Tetragonal BaSr2Mn2O6 from first principles

The starting structure is that of Ba3In2O6 (I4/mmm), with In replaced by Mn, and the Ba on one of its sites replaced by Sr.

VASP relaxed the atoms and the lattice in PBE+U, with PBE PAW potentials (O, Mn_pv, Sr_sv, Ba_sv_GW), a 520 eV cutoff, Gaussian smearing of 0.05 eV, U = 3.9 eV on Mn d and 6×6×6 k-points along the computed cell's own vectors. r2SCAN was run once at that geometry, with no U, from the same starting spins. The spins are collinear and spin–orbit coupling is left out, so no moment has an orbital part. An atom's moment is the part within a sphere round it, so the atoms' moments needn't add up to the cell's. In a test, such moments on V to Ni lay typically 0.2 to 0.4 μB from measured ordered moments. In a test, a search of spin orders like the one below ended with antiparallel spins for three in four known antiferromagnets, and with parallel ones for seven in eight ferromagnets.

Computing times, on virtual CPUs of a shared server
Method | k-points | Work | Runs | Total CPU time
PBE+U (VASP) | 6×6×6 | 1 cell of 11 atoms, relaxed | 7 | 3.3 h
r2SCAN (VASP) | 6×6×6 | 1 cell of 11 atoms, fixed geometry | 1 | 21 min
A total includes any relaxation, mostly from another method's geometry, and further runs for band edges, spin states, other properties or references, whose cells and meshes can differ.

In a metal, r2SCAN tends to overstate moments. The PBE+U formation energy is against the pure elements, each relaxed by the same method but with no U on Mn. It includes the fitted corrections of Wang et al. (2021) that the Materials Project uses: −0.687 eV for each O and −1.668 eV for each Mn. In a test on known compounds, such values lay typically 0.05 eV per atom from measured enthalpies, and over 0.18 in one case of ten. It doesn't show whether the crystal is stable against other compounds.

The crystal is tetragonal, I4/mmm (No. 139), with a = 3.922 Å, c = 21.198 Å. These and the sites are of the conventional cell, and the computed one has 11 atoms.

Element | Site | Position | Spin moment in PBE+U (μB) | Spin moment in r2SCAN (μB)
O | 4e | 0, 0, 0.1988 | 0.05 | 0.11
O | 8g | 0, 1/2, 0.0903 | −0.04 | 0.02
Mn | 4e | 0, 0, 0.1049 | 3.83 | 3.63
Sr | 4e | 0, 0, 0.3148 | 0.00 | 0.00
Ba | 2b | 0, 0, 1/2 | 0.01 | 0.01

Net spin moment of the 11-atom cell: PBE+U gives 8.00 μB, r2SCAN gives 8.00 μB
Formation energy: PBE+U gives −2.610 eV/atom
Volume: PBE+U gives 14.82 Å³ per atom

In PBE+U the state given has parallel spins, and no gap or one of under 0.1 eV. Its spins started with sizes of 5 μB on Mn. The crystal was first relaxed from a start with parallel spins, and two other patterns of signs were then tried at that geometry. The first state is the one given. The nearest other had antiparallel spins that cancel, and lay 10 meV per atom of Mn above it. An order that wasn't tried may lie lower. The relaxation kept the symmetry of the atoms and their starting spins. Any distortions of under 0.02 Å were then averaged out.